Crystal record: Nb3VTe8 (R-3m)

The starting structure is a calculated one from the Alexandria database (agm006023948).

How was it computed?
Our DFT code relaxed the cell in rVV10, with our DFT code's soft PAW datasets, plane waves to 420 eV, Gaussian smearing of 0.1 eV. That geometry also served for the hybrid HSE06+D3(BJ) (our DFT code).

Computing times, on virtual CPUs of a shared AMD EPYC server
Method | k-points | One run
rVV10 (our DFT code) | 6×6×6 | 79 s on 2 CPUs
r2SCAN+D3(BJ) (VASP) | 6×6×6 | not given
HSE06+D3(BJ) (our DFT code) | 6×6×6 | 3.9 min on 16 CPUs
PBEsol+DMFT (w2dynamics) | 6×6×6 | not given
One run is the wall time to compute the 12-atom cell from scratch, at fixed geometry with those k-points, plus any analysis of its bands, orbitals and charges, which differs between methods. DMFT's k-points and times are for primitive cells, which can have fewer atoms, and one run covers its bands and all the iterations of its loop.

HSE06+D3(BJ) tends to make a metal's bands too wide and its moments too large, so a GGA is often nearer to measurement. Bulk Nb3VTe8 was computed with parallel spins. At its relaxed geometry under rVV10, the lower of two antiparallel starts ends about 15 meV per magnetic atom lower, so the moment, gap and stability given are not the ground state's. The geometry comes from the rVV10 functional, which tends to make lattice constants too large, by up to about 3%.

Where are the atoms?
data_Nb3VTe8
_symmetry_space_group_name_H-M 'R-3m'
_symmetry_Int_Tables_number 166
_cell_length_a 7.447
_cell_length_b 7.447
_cell_length_c 21.175
_cell_angle_alpha 90
_cell_angle_beta 90
_cell_angle_gamma 120
loop_
_atom_site_label
_atom_site_fract_x
_atom_site_fract_y
_atom_site_fract_z
V1 0 0 0.5
Nb1 0 0.5 0.5
Te1 0 0 0.2543
Te2 0.1701 0.3401 0.0809

What is known of its stability?
At 0 K, rVV10 finds no imaginary vibration at the zone centre.

What does the calculation predict?
Property | Method and value
Formation energy (eV/atom) | rVV10 gives −0.319
Spin moment per atom (μB) | rVV10 gives 0.19, HSE06+D3(BJ) gives 0.24
Volume per atom (Å³) | rVV10 gives 28.25
Bulk modulus (GPa) | rVV10 gives 33

It has no band gap in rVV10, and the states at the Fermi level are mainly Nb d, Te p and V d. It has none in HSE06+D3(BJ) either. r2SCAN+D3(BJ) in the program VASP disagrees on the formation energy, giving −0.491 eV/atom. OFR2 in the program VASP has no result, as it failed a test of convergence. r2SCAN-L in the program VASP has no result, as it failed a test of convergence. Dynamical mean-field theory (PBEsol+DMFT in w2dynamics; U = 3 eV and J = 0.48 eV on Nb d; U = 4.9 eV and J = 0.64 eV on V d; a static U of 2 eV on Te p) describes the paramagnet at 600 K. Such results depend on U and J, and some true Mott insulators stay metals. The paramagnet is a bad metal, in which d electrons of V scatter too strongly to form quasiparticles, so it has no mass enhancement. It has unscreened d moments of up to 2.0 μB.